Relaxed structures: EuPbTe2

One point defect at a time was put into EuPbTe2: Pb-on-Eu antisite; Te-on-Pb antisite. The perfect cell has 28 atoms. Its lattice was held, and the atoms relaxed.

A neutral Pb-on-Eu antisite in EuPbTe2 (R-3m), 28-atom cell, spin-polarized, relaxed in PBE (VASP):
{"group": "R-3", "cell": {"a": 12.294, "c": 22.86}, "sites": [["Eu", "18f", 0.048, 0.2387, 0.6666], ["Pb", "3a", 0, 0, 0], ["Pb", "3b", 0, 0, 0.5], ["Pb", "18f", 0.0479, 0.2384, 0.1672], ["Te", "6c", 0, 0, 0.2509], ["Te", "18f", 0.0471, 0.238, 0.4158], ["Te", "18f", 0.0481, 0.2394, 0.9172]]}
